Relaxed structures: GaAl2B3N6

In GaAl2B3N6, every Ga atom was replaced by Sc, Y or In. Each began in the structure of GaAl2B3N6, and the atoms and the lattice relaxed within its symmetry.

GaAl2B3N6 (P-6m2), unstable to distortion according to a learned potential, relaxed in rVV10:
{"group": "P-6m2", "cell": {"a": 2.906, "c": 21.009}, "sites": [["Al", "2g", 0, 0, 0.3279], ["B", "1a", 0, 0, 0], ["B", "2g", 0, 0, 0.1605], ["Ga", "1b", 0, 0, 0.5], ["N", "1d", "1/3", "2/3", 0.5], ["N", "1e", "2/3", "1/3", 0], ["N", "2h", "1/3", "2/3", 0.1605], ["N", "2i", "2/3", "1/3", 0.3279]]}

ScAl2B3N6 (P-6m2), unstable to distortion according to a learned potential, relaxed in rVV10:
{"group": "P-6m2", "cell": {"a": 2.979, "c": 20.358}, "sites": [["Al", "2g", 0, 0, 0.3217], ["B", "1a", 0, 0, 0], ["B", "2g", 0, 0, 0.1566], ["N", "1d", "1/3", "2/3", 0.5], ["N", "1e", "2/3", "1/3", 0], ["N", "2h", "1/3", "2/3", 0.1577], ["N", "2i", "2/3", "1/3", 0.3279], ["Sc", "1b", 0, 0, 0.5]]}

YAl2B3N6 (P-6m2), unstable to distortion according to a learned potential, relaxed in rVV10:
{"group": "P-6m2", "cell": {"a": 3.057, "c": 18.088}, "sites": [["Al", "2g", 0, 0, 0.3207], ["B", "1a", 0, 0, 0], ["B", "2g", 0, 0, 0.1671], ["N", "1d", "1/3", "2/3", 0.5], ["N", "1e", "2/3", "1/3", 0], ["N", "2h", "1/3", "2/3", 0.1682], ["N", "2i", "2/3", "1/3", 0.3417], ["Y", "1b", 0, 0, 0.5]]}

InAl2B3N6 (P-6m2), unstable to distortion according to a learned potential, relaxed in rVV10:
{"group": "P-6m2", "cell": {"a": 3.028, "c": 20.609}, "sites": [["Al", "2g", 0, 0, 0.3225], ["B", "1a", 0, 0, 0], ["B", "2g", 0, 0, 0.1564], ["In", "1b", 0, 0, 0.5], ["N", "1d", "1/3", "2/3", 0.5], ["N", "1e", "2/3", "1/3", 0], ["N", "2h", "1/3", "2/3", 0.1572], ["N", "2i", "2/3", "1/3", 0.326]]}

ScAl2B3N6 (P-6m2), held on the lattice of GaAl2B3N6, relaxed in r2SCAN+D3(BJ):
{"group": "P-6m2", "cell": {"a": 2.877, "c": 20.883}, "sites": [["Al", "2g", 0, 0, 0.3253], ["B", "1a", 0, 0, 0], ["B", "2g", 0, 0, 0.1606], ["N", "1d", "1/3", "2/3", 0.5], ["N", "1e", "2/3", "1/3", 0], ["N", "2h", "1/3", "2/3", 0.1615], ["N", "2i", "2/3", "1/3", 0.3355], ["Sc", "1b", 0, 0, 0.5]]}

ScAl2B3N6 (P-6m2), held on the lattice of GaAl2B3N6, relaxed in rVV10:
{"group": "P-6m2", "cell": {"a": 2.906, "c": 21.014}, "sites": [["Al", "2g", 0, 0, 0.3242], ["B", "1a", 0, 0, 0], ["B", "2g", 0, 0, 0.1588], ["N", "1d", "1/3", "2/3", 0.5], ["N", "1e", "2/3", "1/3", 0], ["N", "2h", "1/3", "2/3", 0.1597], ["N", "2i", "2/3", "1/3", 0.3338], ["Sc", "1b", 0, 0, 0.5]]}
